Relaxed structures: NaInSi2O6

In NaInSi2O6, a fraction x of the In atoms was replaced by Al. Every composition used one cell of 20 atoms with 2 of these sites, and the atoms and the lattice relaxed.

NaInSi2O6 (C2/c), relaxed in PBE (VASP):
{"group": "C2/c", "cell": {"a": 10.077, "b": 9.272, "c": 5.449, "beta": 107.64}, "sites": [["In", "4e", 0, 0.1065, 0.75], ["Na", "4e", 0, 0.3015, 0.25], ["O", "8f", 0.1195, 0.08, 0.153], ["O", "8f", 0.1421, 0.2564, 0.6804], ["O", "8f", 0.1523, 0.49, 0.9787], ["Si", "8f", 0.2086, 0.4142, 0.7512]]}
